Relaxed structures: Mo3B2

In Mo3B2, one Mo atom in 18 (12-fold site) was replaced by Li, Mg or Cu. All runs used one cell of 30 atoms, in which the atoms and the lattice relaxed.

Mo3B2 (P4/mbm), relaxed in SG4 (VASP):
{"group": "P4/mbm", "cell": {"a": 5.978, "c": 3.135}, "sites": [["B", "4g", 0.1134, 0.3866, 0], ["Mo", "2a", 0, 0, 0], ["Mo", "4h", 0.1729, 0.6729, 0.5]]}

Li substituting for Mo (12-fold site) in Mo3B2 (P4/mbm), 1 in 18, relaxed in r2SCAN (VASP):
{"group": "P4/m", "cell": {"a": 5.982, "c": 9.437}, "sites": [["B", "4j", 0.1094, 0.3864, 0], ["B", "8l", 0.1122, 0.3894, 0.3318], ["Li", "1a", 0, 0, 0], ["Mo", "1c", 0.5, 0.5, 0], ["Mo", "2g", 0, 0, 0.3329], ["Mo", "2h", 0.5, 0.5, 0.3291], ["Mo", "4k", 0.1757, 0.6756, 0.5], ["Mo", "8l", 0.1725, 0.6762, 0.1648]]}

Li substituting for Mo (12-fold site) in Mo3B2 (P4/mbm), 1 in 18, relaxed in PBEsol (VASP):
{"group": "P4/m", "cell": {"a": 5.951, "c": 9.376}, "sites": [["B", "4j", 0.1105, 0.3867, 0], ["B", "8l", 0.1129, 0.3886, 0.3317], ["Li", "1a", 0, 0, 0], ["Mo", "1c", 0.5, 0.5, 0], ["Mo", "2g", 0, 0, 0.3331], ["Mo", "2h", 0.5, 0.5, 0.3292], ["Mo", "4k", 0.1753, 0.675, 0.5], ["Mo", "8l", 0.1722, 0.6765, 0.1647]]}

Li substituting for Mo (12-fold site) in Mo3B2 (P4/mbm), 1 in 18, relaxed in SG4 (VASP):
{"group": "P4/m", "cell": {"a": 5.948, "c": 9.374}, "sites": [["B", "4j", 0.1108, 0.3867, 0], ["B", "8l", 0.1131, 0.3884, 0.3317], ["Li", "1a", 0, 0, 0], ["Mo", "1c", 0.5, 0.5, 0], ["Mo", "2g", 0, 0, 0.3332], ["Mo", "2h", 0.5, 0.5, 0.3291], ["Mo", "4k", 0.1752, 0.6749, 0.5], ["Mo", "8l", 0.172, 0.6765, 0.1647]]}

Mg substituting for Mo (12-fold site) in Mo3B2 (P4/mbm), 1 in 18, relaxed in r2SCAN (VASP):
{"group": "P4/m", "cell": {"a": 6.007, "c": 9.46}, "sites": [["B", "4j", 0.1118, 0.3905, 0], ["B", "8l", 0.112, 0.3882, 0.333], ["Mg", "1a", 0, 0, 0], ["Mo", "1c", 0.5, 0.5, 0], ["Mo", "2g", 0, 0, 0.3349], ["Mo", "2h", 0.5, 0.5, 0.3309], ["Mo", "4k", 0.1757, 0.6749, 0.5], ["Mo", "8l", 0.1734, 0.6723, 0.1671]]}

Mg substituting for Mo (12-fold site) in Mo3B2 (P4/mbm), 1 in 18, relaxed in PBEsol (VASP):
{"group": "P4/m", "cell": {"a": 5.978, "c": 9.402}, "sites": [["B", "4j", 0.1129, 0.3907, 0], ["B", "8l", 0.1128, 0.3873, 0.3329], ["Mg", "1a", 0, 0, 0], ["Mo", "1c", 0.5, 0.5, 0], ["Mo", "2g", 0, 0, 0.3351], ["Mo", "2h", 0.5, 0.5, 0.331], ["Mo", "4k", 0.1753, 0.6744, 0.5], ["Mo", "8l", 0.1733, 0.6723, 0.1671]]}

Mg substituting for Mo (12-fold site) in Mo3B2 (P4/mbm), 1 in 18, relaxed in SG4 (VASP):
{"group": "P4/m", "cell": {"a": 5.975, "c": 9.399}, "sites": [["B", "4j", 0.1131, 0.3906, 0], ["B", "8l", 0.113, 0.3871, 0.3329], ["Mg", "1a", 0, 0, 0], ["Mo", "1c", 0.5, 0.5, 0], ["Mo", "2g", 0, 0, 0.3351], ["Mo", "2h", 0.5, 0.5, 0.331], ["Mo", "4k", 0.1752, 0.6742, 0.5], ["Mo", "8l", 0.1732, 0.6723, 0.1671]]}

Cu substituting for Mo (12-fold site) in Mo3B2 (P4/mbm), 1 in 18, relaxed in r2SCAN (VASP):
{"group": "P4/m", "cell": {"a": 5.986, "c": 9.437}, "sites": [["B", "4j", 0.1094, 0.3875, 0], ["B", "8l", 0.1124, 0.3894, 0.3322], ["Cu", "1a", 0, 0, 0], ["Mo", "1c", 0.5, 0.5, 0], ["Mo", "2g", 0, 0, 0.3325], ["Mo", "2h", 0.5, 0.5, 0.3297], ["Mo", "4k", 0.1748, 0.6753, 0.5], ["Mo", "8l", 0.1725, 0.6747, 0.1655]]}

Cu substituting for Mo (12-fold site) in Mo3B2 (P4/mbm), 1 in 18, relaxed in PBEsol (VASP):
{"group": "P4/m", "cell": {"a": 5.956, "c": 9.379}, "sites": [["B", "4j", 0.1104, 0.3872, 0], ["B", "8l", 0.1131, 0.3885, 0.3322], ["Cu", "1a", 0, 0, 0], ["Mo", "1c", 0.5, 0.5, 0], ["Mo", "2g", 0, 0, 0.3329], ["Mo", "2h", 0.5, 0.5, 0.33], ["Mo", "4k", 0.1745, 0.6748, 0.5], ["Mo", "8l", 0.1724, 0.6748, 0.1655]]}

Cu substituting for Mo (12-fold site) in Mo3B2 (P4/mbm), 1 in 18, relaxed in SG4 (VASP):
{"group": "P4/m", "cell": {"a": 5.953, "c": 9.377}, "sites": [["B", "4j", 0.1106, 0.3872, 0], ["B", "8l", 0.1133, 0.3882, 0.3322], ["Cu", "1a", 0, 0, 0], ["Mo", "1c", 0.5, 0.5, 0], ["Mo", "2g", 0, 0, 0.333], ["Mo", "2h", 0.5, 0.5, 0.3299], ["Mo", "4k", 0.1744, 0.6746, 0.5], ["Mo", "8l", 0.1723, 0.6748, 0.1655]]}
